Relaxed structures: CoCr2O4

In CoCr2O4, one Co atom in 4 was replaced by Cu or Ga. All runs used one cell of 28 atoms, in which the atoms and the lattice relaxed.

Cu substituting for Co in CoCr2O4 (I41/amd), 1 in 4, spin-polarized, relaxed in r2SCAN (VASP):
{"group": "P-4m2", "cell": {"a": 5.87, "c": 8.357}, "sites": [["Co", "1d", 0, 0, 0.5], ["Co", "2g", 0, 0.5, 0.7514], ["Cr", "4j", 0, 0.2503, 0.1254], ["Cr", "4k", 0.2499, 0.5, 0.3751], ["Cu", "1b", 0.5, 0.5, 0], ["O", "4j", 0, 0.2289, 0.8871], ["O", "4j", 0, 0.271, 0.3639], ["O", "4k", 0.2255, 0.5, 0.1403], ["O", "4k", 0.2711, 0.5, 0.6139]]}

Cu substituting for Co in CoCr2O4 (I41/amd), 1 in 4, spin-polarized, relaxed in PBEsol (VASP):
{"group": "P-4m2", "cell": {"a": 5.822, "c": 8.241}, "sites": [["Co", "1d", 0, 0, 0.5], ["Co", "2g", 0, 0.5, 0.7525], ["Cr", "4j", 0, 0.2501, 0.1258], ["Cr", "4k", 0.2498, 0.5, 0.3753], ["Cu", "1b", 0.5, 0.5, 0], ["O", "4j", 0, 0.2296, 0.8867], ["O", "4j", 0, 0.2708, 0.3655], ["O", "4k", 0.2228, 0.5, 0.1399], ["O", "4k", 0.2716, 0.5, 0.6153]]}

Ga substituting for Co in CoCr2O4 (I41/amd), 1 in 4, spin-polarized, relaxed in r2SCAN (VASP):
{"group": "P-4m2", "cell": {"a": 5.893, "c": 8.344}, "sites": [["Co", "1d", 0, 0, 0.5], ["Co", "2g", 0, 0.5, 0.7479], ["Cr", "4j", 0, 0.2463, 0.1244], ["Cr", "4k", 0.2503, 0.5, 0.3763], ["Ga", "1b", 0.5, 0.5, 0], ["O", "4j", 0, 0.2278, 0.8859], ["O", "4j", 0, 0.2731, 0.3616], ["O", "4k", 0.237, 0.5, 0.1306], ["O", "4k", 0.2726, 0.5, 0.6131]]}

Ga substituting for Co in CoCr2O4 (I41/amd), 1 in 4, spin-polarized, relaxed in PBEsol (VASP):
{"group": "P-4m2", "cell": {"a": 5.832, "c": 8.266}, "sites": [["Co", "1d", 0, 0, 0.5], ["Co", "2g", 0, 0.5, 0.7479], ["Cr", "4j", 0, 0.2455, 0.1251], ["Cr", "4k", 0.2497, 0.5, 0.3773], ["Ga", "1b", 0.5, 0.5, 0], ["O", "4j", 0, 0.2285, 0.8858], ["O", "4j", 0, 0.2723, 0.362], ["O", "4k", 0.2356, 0.5, 0.1313], ["O", "4k", 0.2719, 0.5, 0.6134]]}
